Orthorhombic Lu3Ho2Ni2In4 from first principles

The starting structure is that of Lu5Ni2In4 (Pbam), with the Lu on one of its sites replaced by Ho.

VASP relaxed the atoms and the lattice in PBE, with PBE PAW potentials (Ni_pv, In_d, Ho_3, Lu_3), a 520 eV cutoff, Gaussian smearing of 0.1 eV and 4×2×8 k-points along the computed cell's own vectors. The spins are collinear and spin–orbit coupling is left out, so no moment has an orbital part. An atom's moment is the part within a sphere round it, so the atoms' moments needn't add up to the cell's.

Computing times, on virtual CPUs of a shared server
Method | k-points | Work | Runs | Total CPU time
PBE (VASP) | 4×2×8 | 1 cell of 22 atoms, relaxed | 5 | 46 h
A total includes any relaxation, mostly from another method's geometry, and further runs for band edges, spin states, other properties or references, whose cells and meshes can differ.

The 4f electrons of Ho are frozen in the core, as in Ho³⁺, so no computed moment includes theirs. By Hund's rules the free ion has 10 μB, from spin and orbit together, and a crystal's field can lower that. The PBE formation energy is against the pure elements, each relaxed by the same method, and has no fitted corrections. In a test on known compounds, such values lay typically 0.05 eV per atom from measured enthalpies, and over 0.18 in one case of ten. It doesn't show whether the crystal is stable against other compounds.

The crystal is orthorhombic (Pbam). Its 22-atom cell in extended XYZ format, in Å:
22
Lattice="7.8694 0 0 0 17.6574 0 0 0 3.5878" pbc="T T T"
Ni 7.638 3.447 1.794
Ni 0.232 14.21 1.794
Ni 4.166 12.276 1.794
Ni 3.703 5.381 1.794
In 1.606 1.16 1.794
In 3.345 14.996 1.794
In 4.524 2.661 1.794
In 0.589 6.167 1.794
In 7.28 11.49 1.794
In 6.263 16.497 1.794
In 5.541 7.668 1.794
In 2.328 9.989 1.794
Ho 5.922 4.942 0
Ho 5.882 13.77 0
Ho 1.947 12.716 0
Ho 1.987 3.887 0
Lu 6.961 1.566 0
Lu 3.026 7.263 0
Lu 0.908 16.091 0
Lu 3.935 0 0
Lu 4.843 10.395 0
Lu 0 8.829 0

Spin moments in μB, without the 4f electrons of Ho, in the same order of atoms:
PBE: 0.00 0.00 0.00 0.00 0.00 0.00 0.00 0.00 0.00 0.00 0.00 0.00 0.00 0.00 0.00 0.00 0.00 0.00 0.00 0.00 0.00 0.00

Net spin moment of the 22-atom cell, without the 4f electrons of Ho: PBE gives 0.00 μB
Formation energy: PBE gives −0.527 eV/atom
Volume: PBE gives 22.66 Å³ per atom

In PBE the state given has no atom with a moment of 0.1 μB or more, and no gap or one of under 0.1 eV. Its spins started with sizes of 1.5 μB on Ni. The crystal was first relaxed from a start with parallel spins, and two other patterns of signs were then tried at that geometry. Both ended with much the same moments as the first. An order that wasn't tried may lie lower. The relaxation kept the symmetry of the atoms and their starting spins. Any distortions of under 0.02 Å were then averaged out.